Crystal record: Ag2FeF4 (P4122)

The starting structure is that of Li2VF4 (P4122), with V replaced by Fe, and Li replaced by Ag.

VASP relaxed the atoms and the lattice in PBE+U, with PBE PAW potentials (F, Fe_pv, Ag), a 520 eV cutoff, Gaussian smearing of 0.05 eV, U = 5.3 eV on Fe d and 3×3×3 k-points along the computed cell's own vectors. r2SCAN was run once at that geometry, with no U, from the same starting spins. The spins are collinear and spin–orbit coupling is left out, so no moment has an orbital part. An atom's moment is the part within a sphere round it, so the atoms' moments needn't add up to the cell's. In a test, such moments on V to Ni lay typically 0.2 to 0.4 μB from measured ordered moments. In a test, a search of spin orders like the one below ended with antiparallel spins for three in four known antiferromagnets, and with parallel ones for seven in eight ferromagnets.

Computing times, on virtual CPUs of a shared server
Method | k-points | Work | Runs | Total CPU time
PBE+U (VASP) | 3×3×3 | 1 cell of 28 atoms, relaxed | 7 | 6 h
r2SCAN (VASP) | 3×3×3 | 1 cell of 28 atoms, fixed geometry | 1 | 87 min
A total includes any relaxation, mostly from another method's geometry, and further runs for band edges, spin states, other properties or references, whose cells and meshes can differ.

The PBE+U formation energy is against the pure elements, each relaxed by the same method but with no U on Fe. It includes the fitted corrections of Wang et al. (2021) that the Materials Project uses: −0.462 eV for each F and −2.256 eV for each Fe. In a test on known compounds, such values lay typically 0.05 eV per atom from measured enthalpies, and over 0.18 in one case of ten. It doesn't show whether the crystal is stable against other compounds.

The crystal is tetragonal, P4122 (No. 91), with a = 7.159 Å, c = 8.574 Å. These and the sites are of the conventional cell, and the computed one has 28 atoms.

Element | Site | Position | Spin moment in PBE+U (μB) | Spin moment in r2SCAN (μB)
F | 8d | 0.7769, 0.0528, 0.0028 | 0.03 | 0.06
F | 8d | 0.2088, 0.4400, 0.0385 | 0.02 | 0.04
Fe | 4a | 0, 0.2449, 0 | 3.78 | 3.80
Ag | 4c | 0.2463, 0.2463, 0.3750 | 0.01 | 0.01
Ag | 4b | 1/2, 0.2839, 0 | 0.00 | 0.00

Property | Method and value
Net spin moment of the 28-atom cell | PBE+U gives 16.00 μB, r2SCAN gives 16.52 μB
Formation energy | PBE+U gives −1.768 eV/atom
Volume | PBE+U gives 15.69 Å³ per atom

In PBE+U the state given has parallel spins, and a gap at the computed k-points. Its spins started with sizes of 5 μB on Fe. The crystal was first relaxed from a start with parallel spins, and two other patterns of signs were then tried at that geometry. The first state is the one given. The nearest other had antiparallel spins that cancel, and lay within 1 meV per atom of Fe of it, above or below. So small a difference leaves the true order open. The relaxation kept the symmetry of the atoms and their starting spins. Any distortions of under 0.02 Å were then averaged out. r2SCAN reached another spin state than PBE+U did.